Relaxed structures: ZnSiN2

In ZnSiN2, one Si atom in 8 was replaced by Mn or Au. All runs used one cell of 32 atoms, in which the atoms and the lattice relaxed.

Mn substituting for Si in ZnSiN2 (Pna21), 1 in 8, spin-polarized, relaxed in HSE06:
32
Lattice="-5.3154 -0.0122 -5.0278 5.3069 0.0114 -5.0195 -0.0181 -6.2597 -5.024" pbc="T T T"
N 0.559 -5.307 -13.02
Si -0.416 -3.933 -12.54
N -2.998 -5.635 -10.822
N 2.338 -5.649 -10.814
N -0.294 -3.755 -10.809
Zn 0.444 -5.499 -10.056
Zn -2.195 -3.931 -10.056
Zn 3.06 -3.899 -10.041
Si 0.371 -2.342 -10.044
N 0.276 -2.52 -8.301
N -2.363 -0.619 -8.307
N 0.563 -5.307 -8.014
N -2.099 -4.102 -8.023
N 3.223 -4.086 -8
Si -0.421 -3.926 -7.551
Zn -3.108 -2.361 -7.553
Zn -0.465 -0.779 -7.561
Si -3.063 -5.483 -7.53
Si 2.248 -5.469 -7.534
Zn 2.198 -2.352 -7.532
N -0.402 -3.794 -5.809
N -3.261 -2.186 -5.496
N 2.239 -2.181 -5.51
N -0.669 -0.916 -5.523
N 4.774 -0.906 -5.48
Zn 0.438 -5.455 -5.017
Mn 0.4 -2.325 -5.043
Si -2.334 -0.784 -5.023
Si 3.088 -0.771 -5.021
N -2.379 -0.624 -3.285
N 0.288 -2.511 -3.22
Zn -0.468 -0.762 -2.516

Mn substituting for Si in ZnSiN2 (Pna21), 1 in 8, spin-polarized, relaxed in PBEsol:
32
Lattice="-5.3165 -0.0191 -5.0676 5.2634 0.0003 -5.0119 -0.038 -6.2303 -5.0515" pbc="T T T"
N 0.493 -5.309 -13.088
Si -0.458 -3.917 -12.591
N -3.043 -5.609 -10.875
N 2.268 -5.62 -10.846
N -0.358 -3.764 -10.846
Zn 0.384 -5.499 -10.091
Zn -2.242 -3.93 -10.096
Zn 3.006 -3.894 -10.054
Si 0.328 -2.349 -10.084
N 0.249 -2.507 -8.334
N -2.375 -0.63 -8.338
N 0.524 -5.3 -8.067
N -2.137 -4.076 -8.089
N 3.173 -4.047 -8.024
Si -3.087 -5.464 -7.581
Si 2.205 -5.442 -7.556
Si -0.461 -3.92 -7.594
Zn -3.108 -2.352 -7.567
Zn -0.493 -0.791 -7.582
Zn 2.136 -2.347 -7.533
N -0.436 -3.796 -5.859
N -0.668 -0.918 -5.575
N -3.256 -2.194 -5.537
N 2.168 -2.186 -5.5
N 4.725 -0.91 -5.501
Mn 0.376 -2.339 -5.053
Si -2.331 -0.791 -5.052
Zn 0.403 -5.424 -5.04
Si 3.046 -0.765 -5.012
N -2.365 -0.641 -3.301
N 0.338 -2.479 -3.213
Zn -0.463 -0.771 -2.531

Mn substituting for Si in ZnSiN2 (Pna21), 1 in 8, spin-polarized, relaxed in r2SCAN:
32
Lattice="-5.3079 -0.0221 -5.0375 5.2886 0.0165 -5.0176 -0.0324 -6.2552 -5.0309" pbc="T T T"
N 0.531 -5.311 -13.037
Si -0.435 -3.931 -12.552
N -3.009 -5.636 -10.835
N 2.306 -5.637 -10.823
N -0.318 -3.755 -10.817
Zn 0.416 -5.502 -10.065
Zn -2.215 -3.931 -10.067
Si 0.359 -2.344 -10.051
Zn 3.031 -3.896 -10.041
N 0.264 -2.522 -8.306
N -2.36 -0.625 -8.315
N 0.543 -5.31 -8.029
N -2.117 -4.1 -8.045
N 3.195 -4.074 -8.004
Si -0.441 -3.932 -7.56
Zn -3.111 -2.361 -7.558
Zn -0.467 -0.785 -7.56
Si -3.074 -5.485 -7.543
Si 2.225 -5.462 -7.538
Zn 2.177 -2.345 -7.534
N -0.428 -3.817 -5.822
N -3.254 -2.191 -5.506
N 2.219 -2.164 -5.513
N -0.656 -0.91 -5.536
N 4.759 -0.898 -5.485
Mn 0.399 -2.345 -5.055
Zn 0.419 -5.452 -5.019
Si -2.322 -0.79 -5.029
Si 3.078 -0.755 -5.018
N -2.37 -0.633 -3.288
N 0.291 -2.506 -3.218
Zn -0.46 -0.769 -2.52

Mn substituting for Si in ZnSiN2 (Pna21), 1 in 8, spin-polarized, relaxed in r2SCAN+rVV10:
32
Lattice="-5.2973 -0.0167 -5.0259 5.2828 0.0138 -5.0111 -0.0253 -6.2365 -5.0201" pbc="T T T"
N 0.539 -5.294 -13.013
Si -0.427 -3.917 -12.528
N -3 -5.613 -10.812
N 2.312 -5.621 -10.801
N -0.309 -3.746 -10.795
Zn 0.424 -5.485 -10.044
Zn -2.203 -3.919 -10.044
Zn 3.034 -3.884 -10.023
Si 0.366 -2.335 -10.033
N 0.273 -2.509 -8.29
N -2.352 -0.623 -8.298
N 0.547 -5.295 -8.014
N -2.106 -4.083 -8.025
N 3.195 -4.063 -7.993
Si -3.063 -5.466 -7.525
Si 2.228 -5.448 -7.525
Si -0.432 -3.916 -7.545
Zn -3.101 -2.352 -7.542
Zn 2.181 -2.341 -7.521
Zn -0.463 -0.779 -7.545
N -0.417 -3.795 -5.806
N -3.245 -2.184 -5.497
N 2.228 -2.169 -5.509
N -0.657 -0.903 -5.527
N 4.757 -0.895 -5.478
Zn 0.425 -5.432 -5.008
Mn 0.404 -2.327 -5.044
Si -2.319 -0.784 -5.018
Si 3.076 -0.759 -5.012
N -2.365 -0.629 -3.28
N 0.291 -2.496 -3.213
Zn -0.46 -0.766 -2.514

Au substituting for Si in ZnSiN2 (Pna21), 1 in 8, spin-polarized, relaxed in HSE06:
32
Lattice="-5.327 0.0096 -5.0851 5.3282 -0.0102 -5.0863 0.0124 -6.3095 -5.0862" pbc="T T T"
N 0.597 -5.334 -13.179
Si -0.387 -3.983 -12.634
N -3.025 -5.665 -10.979
N 2.386 -5.72 -10.968
N -0.27 -3.801 -10.899
Zn 0.493 -5.531 -10.179
Zn -2.174 -3.995 -10.175
Zn 3.099 -3.949 -10.158
Si 0.392 -2.371 -10.156
N 0.295 -2.548 -8.4
N 0.597 -5.358 -8.154
N 3.272 -4.156 -8.101
N -2.092 -4.127 -8.14
Si -0.399 -3.985 -7.69
Zn 2.245 -2.39 -7.69
Zn -0.471 -0.78 -7.692
Si -3.046 -5.514 -7.626
Si 2.272 -5.533 -7.646
Zn -3.072 -2.374 -7.592
N -0.436 -3.987 -5.954
N 2.42 -2.245 -5.685
N -0.744 -0.707 -5.701
N -3.244 -2.189 -5.523
N 4.806 -0.945 -5.518
Zn 0.46 -5.508 -5.058
Au 0.436 -2.3 -5.074
Si 3.121 -0.774 -5.087
Si -2.361 -0.739 -5.089
N -2.385 -0.595 -3.342
N 2.933 -0.631 -3.349
N 0.304 -2.5 -3.004
Zn -0.478 -0.738 -2.504

Au substituting for Si in ZnSiN2 (Pna21), 1 in 8, spin-polarized, relaxed in PBEsol:
32
Lattice="-5.3208 0.0118 -5.0857 5.3221 -0.0113 -5.087 0.0145 -6.2705 -5.0862" pbc="T T T"
N 0.589 -5.315 -13.195
Si -0.391 -3.957 -12.64
N 2.374 -5.673 -10.961
N -3.033 -5.614 -10.972
N -0.279 -3.795 -10.893
Zn 0.493 -5.507 -10.172
Zn -2.175 -3.966 -10.171
Zn 3.106 -3.923 -10.155
Si 0.399 -2.357 -10.16
N 0.308 -2.518 -8.398
N 0.587 -5.337 -8.163
N -2.098 -4.084 -8.153
N 3.259 -4.12 -8.117
Si -0.402 -3.956 -7.684
Zn 2.241 -2.376 -7.681
Zn -0.47 -0.78 -7.684
Si -3.045 -5.479 -7.627
Si 2.265 -5.5 -7.647
Zn -3.07 -2.358 -7.587
N -0.44 -3.964 -5.945
N 2.423 -2.247 -5.701
N -0.737 -0.69 -5.717
N -3.229 -2.189 -5.538
N 4.81 -0.928 -5.533
Zn 0.457 -5.462 -5.054
Au 0.447 -2.266 -5.067
Si 3.118 -0.775 -5.089
Si -2.349 -0.734 -5.091
N -2.367 -0.604 -3.335
N 2.94 -0.643 -3.342
N 0.316 -2.476 -2.998
Zn -0.475 -0.739 -2.5

Au substituting for Si in ZnSiN2 (Pna21), 1 in 8, spin-polarized, relaxed in r2SCAN:
32
Lattice="-5.3244 0.0112 -5.0879 5.3254 -0.0107 -5.0889 0.0137 -6.2923 -5.0883" pbc="T T T"
N 0.594 -5.322 -13.189
Si -0.389 -3.971 -12.638
N 2.383 -5.702 -10.972
N -3.032 -5.644 -10.984
N -0.274 -3.797 -10.899
Zn 0.491 -5.524 -10.182
Zn -2.178 -3.981 -10.179
Zn 3.103 -3.936 -10.161
Si 0.396 -2.365 -10.16
N 0.3 -2.537 -8.403
N 0.594 -5.347 -8.163
N -2.094 -4.11 -8.151
N 3.268 -4.142 -8.11
Si 2.269 -5.519 -7.651
Si -0.401 -3.974 -7.693
Zn 2.245 -2.383 -7.688
Zn -0.47 -0.782 -7.691
Si -3.046 -5.499 -7.63
Zn -3.07 -2.367 -7.594
N -0.443 -3.982 -5.958
N 2.435 -2.245 -5.699
N -0.75 -0.693 -5.715
N -3.239 -2.187 -5.53
N 4.811 -0.937 -5.524
Zn 0.457 -5.484 -5.057
Au 0.444 -2.283 -5.071
Si 3.124 -0.774 -5.091
Si -2.359 -0.735 -5.093
N 2.936 -0.634 -3.351
N -2.379 -0.596 -3.344
N 0.309 -2.49 -2.991
Zn -0.475 -0.739 -2.504

Au substituting for Si in ZnSiN2 (Pna21), 1 in 8, spin-polarized, relaxed in r2SCAN+rVV10:
32
Lattice="-5.313 0.0122 -5.0783 5.3142 -0.0105 -5.0795 0.0142 -6.2773 -5.078" pbc="T T T"
N 0.592 -5.311 -13.166
Si -0.389 -3.962 -12.615
N -3.028 -5.628 -10.961
N 2.377 -5.686 -10.95
N -0.275 -3.79 -10.878
Zn 0.491 -5.511 -10.161
Zn -2.175 -3.972 -10.159
Zn 3.095 -3.925 -10.14
Si 0.396 -2.359 -10.142
N 0.302 -2.529 -8.387
N 0.591 -5.336 -8.148
N -2.091 -4.097 -8.136
N 3.26 -4.131 -8.096
Si -0.4 -3.963 -7.677
Zn 2.241 -2.378 -7.674
Zn -0.466 -0.78 -7.676
Si -3.039 -5.486 -7.615
Si 2.263 -5.506 -7.635
Zn -3.061 -2.361 -7.579
N -0.443 -3.971 -5.944
N 2.431 -2.241 -5.69
N -0.746 -0.687 -5.707
N -3.23 -2.184 -5.522
N 4.803 -0.933 -5.516
Au 0.445 -2.273 -5.06
Si 3.118 -0.772 -5.081
Si -2.352 -0.733 -5.083
Zn 0.455 -5.468 -5.045
N -2.372 -0.597 -3.336
N 2.93 -0.635 -3.344
N 0.31 -2.484 -2.985
Zn -0.473 -0.737 -2.499
